Relaxed structures: NbPS

One point defect at a time was put into NbPS: S-on-Nb antisite; P interstitial. The perfect cell has 30 atoms. Its lattice was held, and the atoms relaxed.

NbPS (Immm), relaxed in r2SCAN:
{"group": "Immm", "cell": {"a": 3.497, "b": 4.71, "c": 11.911}, "sites": [["Nb", "4j", 0, 0.5, 0.1228], ["P", "4h", 0, 0.262, 0.5], ["S", "4i", 0, 0, 0.2137]]}

A neutral S-on-Nb antisite in NbPS (Immm), 30-atom cell, relaxed in r2SCAN:
30
Lattice="-5.2451 2.3551 -5.9553 5.2451 -2.3551 -5.9553 -6.9934 -4.7102 0" pbc="T T T"
Nb -3.536 -2.426 -10.41
S -3.487 -4.756 -9.36
S -3.553 -0.028 -9.378
S 0.033 -0.032 -9.423
S -1.72 -2.215 -8.651
S -5.276 -2.391 -8.518
Nb -5.24 -4.73 -7.455
Nb -5.25 -0.021 -7.477
Nb -1.741 0.003 -7.505
S -1.734 -4.119 -6.83
P -7.006 -3.484 -5.962
P 3.444 -3.503 -5.987
P -3.601 -3.444 -5.993
P 0.148 -3.44 -6.037
P -7.021 -1.251 -5.952
P -3.467 -1.237 -6.011
P 0.002 -1.228 -6.006
P -3.461 1.204 -5.958
P -3.619 -6.003 -5.855
P -10.41 -1.309 -5.943
Nb -1.735 -4.841 -4.508
Nb -5.228 -0.03 -4.52
Nb -1.719 -0.01 -4.456
Nb -5.317 -4.732 -4.412
S -5.209 -2.364 -3.499
S -1.737 -2.407 -3.478
S -3.494 -4.736 -2.589
S -3.483 -0.026 -2.587
S -0.016 -0.068 -2.511
Nb -3.5 -2.378 -1.534

A neutral S-on-Nb antisite in NbPS (Immm), 30-atom cell, relaxed in PBE:
30
Lattice="-5.1886 2.3645 -5.9993 5.1886 -2.3645 -5.9993 -6.9181 -4.7289 0" pbc="T T T"
Nb -3.477 -2.433 -10.475
S 0.029 -0.032 -9.507
S -3.45 -4.775 -9.436
S -3.501 -0.028 -9.443
S -1.695 -2.226 -8.688
S -5.222 -2.399 -8.585
Nb -1.707 0.005 -7.553
Nb -5.2 -4.752 -7.526
Nb -5.214 -0.02 -7.543
S -1.718 -4.157 -6.876
P 0.178 -3.454 -6.066
P -3.44 -1.237 -6.057
P -6.918 -3.497 -6.004
P 3.404 -3.513 -6.028
P -3.597 -3.45 -6.027
P -10.295 -1.309 -5.995
P -6.945 -1.26 -6.001
P 0.012 -1.237 -6.035
P -3.435 1.21 -6.007
P -3.58 -6.022 -5.919
Nb -1.72 -4.864 -4.546
Nb -5.19 -0.033 -4.547
Nb -1.698 -0.006 -4.493
Nb -5.254 -4.743 -4.437
S -5.167 -2.371 -3.512
S -1.721 -2.414 -3.524
S -3.449 -4.755 -2.6
S -3.45 -0.028 -2.611
S -0.02 -0.071 -2.525
Nb -3.441 -2.392 -1.558

A neutral P interstitial in NbPS (Immm), 30-atom cell, relaxed in r2SCAN:
31
Lattice="-5.2451 2.3551 -5.9553 5.2451 -2.3551 -5.9553 -6.9934 -4.7102 0" pbc="T T T"
Nb -3.312 -2.248 -10.325
S -3.525 -4.69 -9.354
S -0.06 0.014 -9.271
S -3.492 0.07 -9.341
S -5.248 -2.334 -8.545
S -1.702 -2.309 -8.396
Nb -1.883 -4.669 -7.491
Nb -5.29 -0.012 -7.487
Nb -5.234 -4.687 -7.434
Nb -1.777 0.003 -7.382
P -0.957 -6.23 -5.955
P -3.534 -5.923 -5.955
P 0.055 -3.579 -5.955
P -6.972 -3.49 -5.955
P -3.522 -3.452 -5.955
P 3.541 -3.442 -5.955
P -9.369 -1.444 -5.955
P 0.035 -1.272 -5.955
P -6.944 -1.236 -5.955
P -3.565 -1.222 -5.955
P -3.634 1.122 -5.955
Nb -5.234 -4.687 -4.477
Nb -1.777 0.003 -4.529
Nb -1.883 -4.669 -4.42
Nb -5.29 -0.012 -4.424
S -1.702 -2.309 -3.514
S -5.248 -2.334 -3.366
S -3.525 -4.69 -2.557
S -0.06 0.014 -2.64
S -3.492 0.07 -2.57
Nb -3.312 -2.248 -1.586

A neutral P interstitial in NbPS (Immm), 30-atom cell, relaxed in PBE:
31
Lattice="-5.1886 2.3645 -5.9993 5.1886 -2.3645 -5.9993 -6.9181 -4.7289 0" pbc="T T T"
Nb -3.285 -2.266 -10.402
S -3.489 -4.708 -9.426
S -0.056 0.022 -9.351
S -3.452 0.072 -9.426
S -5.192 -2.339 -8.6
S -1.68 -2.314 -8.462
Nb -1.86 -4.68 -7.551
Nb -5.218 -0.005 -7.55
Nb -5.187 -4.7 -7.496
Nb -1.755 -0.003 -7.452
P -0.994 -6.269 -5.999
P -3.511 -5.944 -5.999
P 0.048 -3.602 -5.999
P -6.911 -3.495 -5.999
P -3.497 -3.463 -5.999
P 3.525 -3.454 -5.999
P -9.26 -1.48 -5.999
P 0.031 -1.288 -5.999
P -6.853 -1.236 -5.999
P -3.518 -1.232 -5.999
P -3.568 1.131 -5.999
Nb -5.187 -4.7 -4.502
Nb -1.755 -0.003 -4.547
Nb -1.86 -4.68 -4.447
Nb -5.218 -0.005 -4.448
S -1.68 -2.314 -3.537
S -5.192 -2.339 -3.399
S -3.489 -4.708 -2.573
S -0.056 0.022 -2.647
S -3.452 0.072 -2.573
Nb -3.285 -2.266 -1.596
